Relaxed structures: BAlPSb

The Al and B atoms of BAlPSb were arranged in different patterns on the sites that they share. All patterns used one cell of 16 atoms with 8 of these sites, and the atoms and the lattice relaxed.

BAlPSb (P-4m2), relaxed in PBEsol (GPAW):
{"group": "P-4m2", "cell": {"a": 3.702, "c": 11.082}, "sites": [["Al", "2g", 0, 0.5, 0.8726], ["B", "2g", 0, 0.5, 0.4088], ["P", "1b", 0.5, 0.5, 0], ["P", "1c", 0.5, 0.5, 0.5], ["Sb", "2e", 0, 0, 0.2909]]}

BAlPSb (I212121), relaxed in r2SCAN (VASP):
{"group": "I2_12_12_1", "cell": {"a": 5.378, "b": 5.438, "c": 21.031}, "sites": [["Al", "4c", 0, 0.25, 0.4427], ["Al", "4c", 0, 0.25, 0.7009], ["B", "4c", 0, 0.25, 0.1939], ["B", "4c", 0, 0.25, 0.9478], ["P", "4a", 0.1835, 0, 0.25], ["P", "4b", 0.25, 0.0428, 0], ["Sb", "8d", 0.2345, 0.4599, 0.874]]}

BAlPSb (I212121), relaxed in PBEsol (GPAW):
{"group": "I2_12_12_1", "cell": {"a": 5.367, "b": 5.421, "c": 20.751}, "sites": [["Al", "4c", 0, 0.25, 0.4421], ["Al", "4c", 0, 0.25, 0.7031], ["B", "4c", 0, 0.25, 0.1932], ["B", "4c", 0, 0.25, 0.9479], ["P", "4a", 0.177, 0, 0.25], ["P", "4b", 0.25, 0.0454, 0], ["Sb", "8d", 0.2317, 0.4578, 0.8735]]}

BAlPSb (Pmm2), relaxed in r2SCAN (VASP):
{"group": "Pmm2", "cell": {"a": 3.327, "b": 3.988, "c": 5.694}, "sites": [["Al", "1c", 0.5, 0, 0.1889], ["B", "1b", 0, 0.5, 0.7788], ["P", "1d", 0.5, 0.5, 0.9698], ["Sb", "1a", 0, 0, 0.5625]]}

BAlPSb (Pmm2), relaxed in PBEsol (GPAW):
{"group": "Pmm2", "cell": {"a": 3.294, "b": 3.998, "c": 5.643}, "sites": [["Al", "1c", 0.5, 0, 0.1883], ["B", "1b", 0, 0.5, 0.776], ["P", "1d", 0.5, 0.5, 0.9689], ["Sb", "1a", 0, 0, 0.5667]]}

BAlPSb (Fmm2), relaxed in PBEsol (GPAW):
{"group": "Fmm2", "cell": {"a": 7.502, "b": 7.535, "c": 21.454}, "sites": [["Al", "4a", 0, 0, 0.6988], ["Al", "4a", 0, 0, 0.9458], ["Al", "8b", 0.25, 0.25, 0.0533], ["B", "4a", 0, 0, 0.2088], ["B", "4a", 0, 0, 0.4293], ["B", "8b", 0.25, 0.25, 0.3062], ["P", "8d", 0.2056, 0, 0.4892], ["P", "8d", 0.2304, 0, 0.2578], ["Sb", "8c", 0, 0.2143, 0.1351], ["Sb", "8c", 0, 0.2441, 0.367]]}
